Computed properties of Sc5HfN5 (C2/m)

The starting structure is a calculated one from the Alexandria database (agm003673907).

Method
The geometry is from r2SCAN (our DFT code, 500 eV cutoff) under symmetry constraints. Values from the hybrid HSE06 (our DFT code), PBEsol (our DFT code) and the machine-learned potential PET-MAD-S 1.6 follow a separate relaxation.

Computing times, on virtual CPUs of a shared AMD EPYC server
Method | k-points | One run
r2SCAN (our DFT code) | 7×7×5 | 66 s on 1 CPU
r2SCAN (VASP) | 7×7×5 | not given
PBEsol (our DFT code) | 7×7×5 | 47 s on 1 CPU
SCAN+rVV10 (VASP) | 7×7×5 | not given
r2SCAN+SOC (our DFT code) | 7×7×5 | 2.4 min on 4 CPUs
HSE06 (our DFT code) | 7×7×5 | 53 s on 6 CPUs
HSE03 (our DFT code) | 7×7×5 | 60 s on 6 CPUs
PET-MAD-S 1.6 | n/a | under 1 s on 1 CPU
One run is the wall time to compute the 11-atom cell from scratch, at fixed geometry with those k-points, plus any analysis of its bands, orbitals and charges, which differs between methods.

HSE06 tends to make a metal's bands too wide and its moments too large, so a GGA is often nearer to measurement. The density of states is a broadened average over interpolated bands, and can be 20% or more from the value at the Fermi level itself.

Structure
{"space_group": "C2/m (No. 12)", "abc_angstrom": [10.117, 4.5, 6.38], "angles": [90, 108.58, 90], "sites": [["N", "2d", 0, 0.5, 0.5], ["N", "4i", 0.1641, 0, 0.3331], ["N", "4i", 0.1651, 0, 0.8318], ["Sc", "2a", 0, 0, 0], ["Sc", "4i", 0.3229, 0, 0.1695], ["Sc", "4i", 0.3296, 0, 0.657], ["Hf", "2c", 0, 0, 0.5]]}

Properties
Formation energy (eV/atom): r2SCAN gives −1.989, HSE06 gives −1.888, PBEsol gives −1.913, PET-MAD-S 1.6 gives −2.021
Volume per atom (Å³): r2SCAN gives 12.52, HSE06 gives 12.44, PBEsol gives 12.26, PET-MAD-S 1.6 gives 12.47
Bulk modulus (GPa): PET-MAD-S 1.6 gives 185
Density of states within 0.4 eV of E_F (states/eV per atom): r2SCAN gives 0.28, HSE06 gives 0.23, PBEsol gives 0.28
Highest phonon at Γ (cm⁻¹): PBEsol gives 583, PET-MAD-S 1.6 gives 590

It has no band gap in r2SCAN, and the states at the Fermi level are mainly Sc d. It has none in HSE06 or HSE03 either.

Stability
At 0 K, PBEsol finds no imaginary vibration at the zone centre.